Relaxed structures: Ga2Al2NP3

In Ga2Al2NP3, one N atom in 4 (next to 2 Al and 2 Ga) was replaced by O or As. All runs used one cell of 32 atoms, in which the atoms and the lattice relaxed.

Ga2Al2NP3 (Pm), relaxed in r2SCAN+D3(BJ):
{"group": "Pm", "cell": {"a": 7.411, "b": 3.673, "c": 10.271, "beta": 90.04}, "sites": [["Al", "1a", 0.9998, 0, 0.5044], ["Al", "1b", 0.2505, 0.5, 0.2465], ["Al", "1b", 0.2921, 0.5, 0.7813], ["Al", "1b", 0.7411, 0.5, 0.2061], ["Ga", "1a", 0.5039, 0, 0.4959], ["Ga", "1a", 0.5234, 0, 0.9896], ["Ga", "1a", 0.9687, 0, 0.0138], ["Ga", "1b", 0.7239, 0.5, 0.768], ["N", "1a", 0.7367, 0, 0.1141], ["N", "1b", 0.5104, 0.5, 0.8854], ["P", "1a", 0.2548, 0, 0.1129], ["P", "1a", 0.2609, 0, 0.6394], ["P", "1a", 0.7436, 0, 0.635], ["P", "1b", 0.5114, 0.5, 0.3622], ["P", "1b", 0.9841, 0.5, 0.3627], ["P", "1b", 0.9947, 0.5, 0.8828]]}

As substituting for N (next to 2 Al and 2 Ga) in Ga2Al2NP3 (Pm), 1 in 4, relaxed in r2SCAN:
32
Lattice="0 -7.5196 0 7.5094 0 0.0036 0.0052 3.7598 10.4694" pbc="T T T"
Ga 0.228 -3.76 0.139
N 1.958 -3.76 1.231
P 5.6 -3.76 1.2
As 1.941 0 1.246
P 5.562 0 1.194
Al 1.929 -5.328 2.376
Al 1.929 -2.191 2.376
Al 5.62 -5.627 2.572
Al 5.62 -1.892 2.572
P 0.059 -5.578 3.878
P 3.717 -5.571 3.871
P 0.059 -1.942 3.878
P 3.717 -1.949 3.871
Ga 3.686 0 5.143
Al 0.03 0 5.248
Ga 3.808 -3.76 5.312
Al 7.483 -3.76 5.396
P 1.929 0 6.628
P 5.543 0 6.56
P 1.952 -3.76 6.69
P 5.579 -3.76 6.819
Ga 2.092 -1.86 8.025
Ga 2.092 1.86 8.025
Al 5.349 -1.784 8.097
Al 5.349 1.784 8.097
P 0.019 -1.809 9.177
N 3.741 -1.795 9.171
P 0.019 1.809 9.177
N 3.741 1.795 9.171
Ga 3.76 -3.76 10.156
Ga 3.624 0 10.329
Ga 7.488 -3.76 10.402

As substituting for N (next to 2 Al and 2 Ga) in Ga2Al2NP3 (Pm), 1 in 4, relaxed in PBEsol:
32
Lattice="0 -7.503 0 7.5022 0 -0.003 -0.0041 3.7515 10.4468" pbc="T T T"
Ga 0.23 -3.751 0.135
N 1.963 -3.751 1.21
P 5.595 -3.751 1.18
As 1.938 0 1.242
P 5.551 0 1.181
Al 1.927 -5.311 2.367
Al 1.927 -2.192 2.367
Al 5.615 -5.613 2.56
Al 5.615 -1.89 2.56
P 0.065 -5.564 3.868
P 3.711 -5.557 3.86
P 0.065 -1.939 3.868
P 3.711 -1.946 3.86
Ga 3.673 0 5.126
Al 0.023 0 5.236
Ga 3.808 -3.751 5.305
Al 7.469 -3.751 5.383
P 5.531 0 6.54
P 1.919 0 6.613
P 1.949 -3.751 6.675
P 5.572 -3.751 6.815
Ga 2.084 -1.856 8.01
Ga 2.084 1.856 8.01
Al 5.33 -1.773 8.086
Al 5.33 1.773 8.086
P 0.01 -1.803 9.148
P 0.01 1.803 9.148
N 3.722 -1.79 9.16
N 3.722 1.79 9.16
Ga 3.742 -3.751 10.124
Ga 3.603 0 10.302
Ga 7.467 -3.751 10.367

As substituting for N (next to 2 Al and 2 Ga) in Ga2Al2NP3 (Pm), 1 in 4, relaxed in r2SCAN+D3(BJ):
32
Lattice="0 -7.4852 0 7.4871 0 0.0043 0.0062 3.7426 10.4218" pbc="T T T"
Ga 0.225 -3.743 0.137
N 1.955 -3.743 1.219
P 5.58 -3.743 1.187
As 1.938 0 1.235
P 5.546 0 1.185
Al 1.925 -5.306 2.364
Al 1.925 -2.179 2.364
Al 5.605 -5.601 2.561
Al 5.605 -1.884 2.561
P 0.063 -5.556 3.859
P 3.706 -5.548 3.855
P 0.063 -1.929 3.859
P 3.706 -1.937 3.855
Ga 3.679 0 5.125
Al 0.027 0 5.227
Ga 3.797 -3.743 5.289
Al 7.463 -3.743 5.368
P 5.528 0 6.536
P 1.922 0 6.6
P 1.947 -3.743 6.661
P 5.563 -3.743 6.786
Ga 2.086 -1.85 7.994
Ga 2.086 1.85 7.994
Al 5.331 -1.778 8.066
Al 5.331 1.778 8.066
P 0.019 -1.8 9.132
N 3.728 -1.791 9.136
P 0.019 1.8 9.132
N 3.728 1.791 9.136
Ga 3.751 -3.743 10.109
Ga 3.611 0 10.278
Ga 7.468 -3.743 10.354
